Relaxed structures: SnSi7C8

Hydrostatic pressure was applied to SnSi7C8. The atoms and the lattice relaxed at each pressure.

SnSi7C8 (Cm), at 3 GPa, relaxed in r2SCAN (VASP):
{"group": "Cm", "cell": {"a": 21.183, "b": 3.122, "c": 5.416, "beta": 104.78}, "sites": [["C", "2a", 0.1245, 0, 0.7925], ["C", "2a", 0.1355, 0.5, 0.3017], ["C", "2a", 0.2502, 0.5, 0.7544], ["C", "2a", 0.2525, 0, 0.2488], ["C", "2a", 0.3715, 0, 0.7047], ["C", "2a", 0.3759, 0.5, 0.2093], ["C", "2a", 0.4917, 0.5, 0.963], ["C", "2a", 0.4965, 0, 0.5224], ["Si", "2a", 0.0292, 0, 0.6981], ["Si", "2a", 0.1579, 0.5, 0.6625], ["Si", "2a", 0.1609, 0, 0.157], ["Si", "2a", 0.28, 0, 0.6136], ["Si", "2a", 0.2831, 0.5, 0.1163], ["Si", "2a", 0.4022, 0.5, 0.8975], ["Si", "2a", 0.4046, 0, 0.4095], ["Sn", "2a", 0.0318, 0.5, 0.1968]]}

SnSi7C8 (Cm), at 3 GPa, relaxed in PBEsol (GPAW):
{"group": "Cm", "cell": {"a": 21.207, "b": 3.126, "c": 5.421, "beta": 104.8}, "sites": [["C", "2a", 0.1244, 0, 0.7922], ["C", "2a", 0.1353, 0.5, 0.3013], ["C", "2a", 0.2501, 0.5, 0.7544], ["C", "2a", 0.2525, 0, 0.2487], ["C", "2a", 0.3715, 0, 0.7048], ["C", "2a", 0.376, 0.5, 0.2096], ["C", "2a", 0.4919, 0.5, 0.9641], ["C", "2a", 0.4967, 0, 0.5219], ["Si", "2a", 0.0295, 0, 0.698], ["Si", "2a", 0.1577, 0.5, 0.6624], ["Si", "2a", 0.1608, 0, 0.1563], ["Si", "2a", 0.2798, 0, 0.6134], ["Si", "2a", 0.2832, 0.5, 0.1164], ["Si", "2a", 0.4022, 0.5, 0.8978], ["Si", "2a", 0.4047, 0, 0.4097], ["Sn", "2a", 0.0319, 0.5, 0.1969]]}

SnSi7C8 (Cm), at 6 GPa, relaxed in r2SCAN (VASP):
{"group": "Cm", "cell": {"a": 21.092, "b": 3.108, "c": 5.392, "beta": 104.78}, "sites": [["C", "2a", 0.1244, 0, 0.7925], ["C", "2a", 0.1356, 0.5, 0.3018], ["C", "2a", 0.2502, 0.5, 0.7545], ["C", "2a", 0.2525, 0, 0.2487], ["C", "2a", 0.3714, 0, 0.7047], ["C", "2a", 0.376, 0.5, 0.2094], ["C", "2a", 0.4916, 0.5, 0.9629], ["C", "2a", 0.4965, 0, 0.5224], ["Si", "2a", 0.0292, 0, 0.698], ["Si", "2a", 0.1579, 0.5, 0.6626], ["Si", "2a", 0.1609, 0, 0.1568], ["Si", "2a", 0.2799, 0, 0.6135], ["Si", "2a", 0.2832, 0.5, 0.1164], ["Si", "2a", 0.4022, 0.5, 0.8975], ["Si", "2a", 0.4046, 0, 0.4096], ["Sn", "2a", 0.0319, 0.5, 0.1969]]}

SnSi7C8 (Cm), at 6 GPa, relaxed in PBEsol (GPAW):
{"group": "Cm", "cell": {"a": 21.115, "b": 3.113, "c": 5.397, "beta": 104.8}, "sites": [["C", "2a", 0.1244, 0, 0.7921], ["C", "2a", 0.1354, 0.5, 0.3014], ["C", "2a", 0.2501, 0.5, 0.7545], ["C", "2a", 0.2525, 0, 0.2487], ["C", "2a", 0.3715, 0, 0.7048], ["C", "2a", 0.3761, 0.5, 0.2098], ["C", "2a", 0.4918, 0.5, 0.9639], ["C", "2a", 0.4967, 0, 0.5219], ["Si", "2a", 0.0295, 0, 0.6979], ["Si", "2a", 0.1577, 0.5, 0.6625], ["Si", "2a", 0.1608, 0, 0.1561], ["Si", "2a", 0.2797, 0, 0.6134], ["Si", "2a", 0.2832, 0.5, 0.1165], ["Si", "2a", 0.4021, 0.5, 0.8978], ["Si", "2a", 0.4047, 0, 0.4097], ["Sn", "2a", 0.0319, 0.5, 0.197]]}

SnSi7C8 (Cm), at 9 GPa, relaxed in r2SCAN (VASP):
{"group": "Cm", "cell": {"a": 21.006, "b": 3.095, "c": 5.37, "beta": 104.79}, "sites": [["C", "2a", 0.1244, 0, 0.7924], ["C", "2a", 0.1356, 0.5, 0.3018], ["C", "2a", 0.2502, 0.5, 0.7546], ["C", "2a", 0.2525, 0, 0.2487], ["C", "2a", 0.3714, 0, 0.7046], ["C", "2a", 0.376, 0.5, 0.2095], ["C", "2a", 0.4915, 0.5, 0.9627], ["C", "2a", 0.4965, 0, 0.5225], ["Si", "2a", 0.0293, 0, 0.698], ["Si", "2a", 0.1578, 0.5, 0.6626], ["Si", "2a", 0.161, 0, 0.1566], ["Si", "2a", 0.2798, 0, 0.6135], ["Si", "2a", 0.2832, 0.5, 0.1165], ["Si", "2a", 0.4021, 0.5, 0.8975], ["Si", "2a", 0.4046, 0, 0.4097], ["Sn", "2a", 0.032, 0.5, 0.1969]]}

SnSi7C8 (Cm), at 9 GPa, relaxed in PBEsol (GPAW):
{"group": "Cm", "cell": {"a": 21.027, "b": 3.1, "c": 5.374, "beta": 104.8}, "sites": [["C", "2a", 0.1244, 0, 0.792], ["C", "2a", 0.1354, 0.5, 0.3014], ["C", "2a", 0.2501, 0.5, 0.7546], ["C", "2a", 0.2525, 0, 0.2486], ["C", "2a", 0.3714, 0, 0.7048], ["C", "2a", 0.3761, 0.5, 0.2099], ["C", "2a", 0.4918, 0.5, 0.9638], ["C", "2a", 0.4967, 0, 0.522], ["Si", "2a", 0.0296, 0, 0.6979], ["Si", "2a", 0.1577, 0.5, 0.6626], ["Si", "2a", 0.1608, 0, 0.1559], ["Si", "2a", 0.2797, 0, 0.6133], ["Si", "2a", 0.2833, 0.5, 0.1166], ["Si", "2a", 0.402, 0.5, 0.8978], ["Si", "2a", 0.4047, 0, 0.4098], ["Sn", "2a", 0.032, 0.5, 0.1971]]}
